Relaxed structures: Y2PdSe

Films of Y2PdSe with (11-20) faces were cut to different thicknesses. Each has the bulk's composition, and bare surfaces. Indices refer to the conventional cell of the ordered crystal (R-3m). The in-plane lattice was held at the bulk's, and all atoms relaxed.

The (11-20) surface of Y2PdSe (R-3m), 3.9 Å film, relaxed in r2SCAN (VASP):
8
Lattice="7.4546 -0.0075 0 -2.129 6.5748 0 0 0 14.967" pbc="T T F"
Pd -1.064 3.287 6.246
Se 3.727 -0.004 6.425
Y 1.249 1.455 6.915
Y 4.076 5.112 6.915
Y 5.141 1.825 8.052
Y 0.185 4.742 8.052
Se 2.663 3.284 8.542
Pd 0 0 8.721

The (11-20) surface of Y2PdSe (R-3m), 3.9 Å film, relaxed in PBEsol (VASP):
8
Lattice="7.3866 0.0069 0 -2.0969 6.4757 0 0 0 14.967" pbc="T T F"
Pd -1.048 3.238 6.234
Se 3.693 0.003 6.46
Y 1.23 1.435 6.906
Y 4.06 5.048 6.906
Y 5.108 1.81 8.061
Y 0.182 4.673 8.061
Se 2.645 3.241 8.507
Pd 0 0 8.733

The (11-20) surface of Y2PdSe (R-3m), 5.9 Å film, relaxed in r2SCAN (VASP):
12
Lattice="7.4546 -0.0075 0 -2.129 6.5748 0 0 0 16.9339" pbc="T T F"
Se 3.727 -0.004 6.419
Pd -1.064 3.287 6.392
Y 1.305 1.485 6.644
Y 4.02 5.082 6.644
Pd 0 0 8.467
Y 5.263 1.718 8.467
Se 2.663 3.284 8.467
Y 0.063 4.85 8.467
Y 1.305 1.485 10.29
Y 4.02 5.082 10.29
Se 3.727 -0.004 10.515
Pd -1.064 3.287 10.542

The (11-20) surface of Y2PdSe (R-3m), 5.9 Å film, relaxed in PBEsol (VASP):
12
Lattice="7.3866 0.0069 0 -2.0969 6.4757 0 0 0 16.9339" pbc="T T F"
Se 3.693 0.003 6.436
Pd -1.048 3.238 6.429
Y 1.3 1.491 6.66
Y 3.99 4.991 6.66
Pd 0 0 8.467
Y 5.194 1.696 8.467
Se 2.645 3.241 8.467
Y 0.096 4.787 8.467
Y 1.3 1.491 10.274
Y 3.99 4.991 10.274
Se 3.693 0.003 10.498
Pd -1.048 3.238 10.505

The (11-20) surface of Y2PdSe (R-3m), 7.9 Å film, relaxed in r2SCAN (VASP):
16
Lattice="7.4546 -0.0075 0 -2.129 6.5748 0 0 0 18.9009" pbc="T T F"
Pd -1.064 3.287 6.249
Se 3.727 -0.004 6.357
Y 1.272 1.546 6.786
Y 4.053 5.021 6.786
Y 5.191 1.699 8.232
Y 0.135 4.868 8.232
Se 2.663 3.284 8.472
Pd 0 0 8.579
Pd -1.064 3.287 10.322
Se 3.727 -0.004 10.429
Y 1.199 1.581 10.669
Y 4.126 4.987 10.669
Y 5.118 1.734 12.115
Y 0.208 4.834 12.115
Se 2.663 3.284 12.544
Pd 0 0 12.652

The (11-20) surface of Y2PdSe (R-3m), 7.9 Å film, relaxed in PBEsol (VASP):
16
Lattice="7.3866 0.0069 0 -2.0969 6.4757 0 0 0 18.9009" pbc="T T F"
Pd -1.048 3.238 6.299
Se 3.693 0.003 6.378
Y 1.253 1.538 6.823
Y 4.037 4.945 6.823
Y 5.124 1.673 8.246
Y 0.165 4.81 8.246
Se 2.645 3.241 8.512
Pd 0 0 8.619
Pd -1.048 3.238 10.282
Se 3.693 0.003 10.389
Y 1.214 1.572 10.654
Y 4.076 4.911 10.654
Y 5.085 1.707 12.078
Y 0.204 4.776 12.078
Se 2.645 3.241 12.523
Pd 0 0 12.602
